Relaxed structures: V2Al

Biaxial strain was applied to V2Al in the (001) plane. Positive strain is tensile. The atoms and the rest of the lattice relaxed, so that the only stress is the imposed one.

V2Al (P42/mnm), -1.2% biaxial strain in the (001) plane, relaxed in PBE:
{"group": "P4_2/mnm", "cell": {"a": 9.279, "c": 4.801}, "sites": [["Al", "2a", 0, 0, 0], ["Al", "8i", 0.0656, 0.7338, 0], ["V", "4f", 0.103, 0.897, 0.5], ["V", "8i", 0.0347, 0.628, 0.5], ["V", "8j", 0.181, 0.181, 0.2555]]}

V2Al (P42/mnm), -2.4% biaxial strain in the (001) plane, relaxed in PBE:
{"group": "P4_2/mnm", "cell": {"a": 9.167, "c": 4.849}, "sites": [["Al", "2a", 0, 0, 0], ["Al", "8i", 0.0658, 0.7331, 0], ["V", "4f", 0.1034, 0.8966, 0.5], ["V", "8i", 0.0359, 0.63, 0.5], ["V", "8j", 0.1808, 0.1808, 0.2546]]}

V2Al (P42/mnm), -3.6% biaxial strain in the (001) plane, relaxed in PBE:
{"group": "P4_2/mnm", "cell": {"a": 9.054, "c": 4.898}, "sites": [["Al", "2a", 0, 0, 0], ["Al", "8i", 0.066, 0.7324, 0], ["V", "4f", 0.1038, 0.8962, 0.5], ["V", "8i", 0.037, 0.632, 0.5], ["V", "8j", 0.1807, 0.1807, 0.2536]]}

V2Al (P42/mnm), -3.6% biaxial strain in the (001) plane, other dimensions held, relaxed in PBE:
{"group": "P4_2/mnm", "cell": {"a": 9.054, "c": 4.756}, "sites": [["Al", "2a", 0, 0, 0], ["Al", "8i", 0.0658, 0.7337, 0], ["V", "4f", 0.1035, 0.8965, 0.5], ["V", "8i", 0.0357, 0.6294, 0.5], ["V", "8j", 0.1809, 0.1809, 0.2548]]}
